MoCoNiSi6 (I4mm)

MoCoNiSi6 was derived from RuCoNiSi6 (I4mm; itself made from CoSi2 by substitution) by replacing Ru by Mo.

How was it computed?
VASP relaxed the cell in PBE, with PBE PAW potentials (Si, Co, Ni, Mo_sv), a 450 eV cutoff, Gaussian smearing of 0.1 eV. A copy was also relaxed with the machine-learned potential MACE-MPA-0.

Computing times, on virtual CPUs of a shared server
Method | k-points | One run
PBE (VASP) | 8×8×8 | 3.9 min on 1 CPU
MACE-MPA-0 | n/a | under 1 s on 1 CPU
One run is the wall time to compute the 9-atom cell from scratch, at fixed geometry with those k-points, plus any analysis of its bands, orbitals and charges, which differs between methods.

The density of states is a broadened average over interpolated bands, and can be 20% or more from the value at the Fermi level itself. The properties listed below are for a state with no moment on Co or Ni.

Where are the atoms?
The crystal is tetragonal (I4mm). Its primitive cell in POSCAR format:
MoCoNiSi6
1.0
0 -3.6413 0
-3.6413 0 0
1.8206 -1.8206 -9.4769
Si Co Ni Mo
6 1 1 1
Direct
0.7359 0.7641 0.5282
0.9331 0.5669 0.1339
0.0812 0.4188 0.8377
0.2359 0.2641 0.5282
0.4331 0.0669 0.1339
0.5812 0.9188 0.8377
0.008 0.992 0.984
0.6589 0.3411 0.6821
0.3328 0.6672 0.3343

What is known of its stability?
At 0 K, MACE-MPA-0 finds no imaginary vibration in a supercell of 36 atoms.

What does the calculation predict?
Property | Method and value
Formation energy (eV/atom) | PBE gives −0.292, MACE-MPA-0 gives −0.272
Volume per atom (Å³) | PBE gives 13.96, MACE-MPA-0 gives 13.84
Bulk modulus (GPa) | MACE-MPA-0 gives 162
Density of states at E_F (states/eV per atom) | PBE gives 0.34

It has no band gap in PBE.